Crystal record: SnGe4S3Te2 (R3m)

The starting structure is that of SnGe4SeTe4 (R3m), with Se replaced by S and half of the Te replaced by S in one ordered arrangement.

Method
Structure relaxed by rev-vdW-DF2 in the program VASP.

Computing times, on virtual CPUs of a shared server
Method | k-points | One run
rev-vdW-DF2 (VASP) | 7×7×7 | 2.3 min on 6 CPUs
One run is the wall time to compute the 10-atom cell from scratch, at fixed geometry with those k-points, plus any analysis of its bands, orbitals and charges, which differs between methods.

A machine-learned potential finds that this structure, once disturbed, distorts and gains at least 5 meV per atom. Spin-orbit coupling is left out of the properties listed below, though the crystal holds Te. The formation energy's elemental references include the S8 molecule.

Structure
The crystal is trigonal, R3m (No. 160, hexagonal axes), with a = 4.028 Å, c = 51.481 Å. Its sites are S 3a (0, 0, 0.1007), 3a (0, 0, 0.8993), 3a (0, 0, 0.2925); Ge 3a (0, 0, 0.8037), 3a (0, 0, 0.2096), 3a (0, 0, 0.6023), 3a (0, 0, 0.9951); Sn 3a (0, 0, 0.4062); Te 3a (0, 0, 0.5013), 3a (0, 0, 0.6927). Sn has 3 S at 2.73 and 3 Te at 3.35 Å.

Properties
Property | rev-vdW-DF2
Band gap (eV) | 0.33
Formation energy (eV/atom) | −0.267
Volume per atom (Å³) | 24.11
Harmonic-mean electron mass (m_e) | 0.337

In rev-vdW-DF2 the gap is indirect. mBJ in the program VASP has no result, as it failed a test of convergence.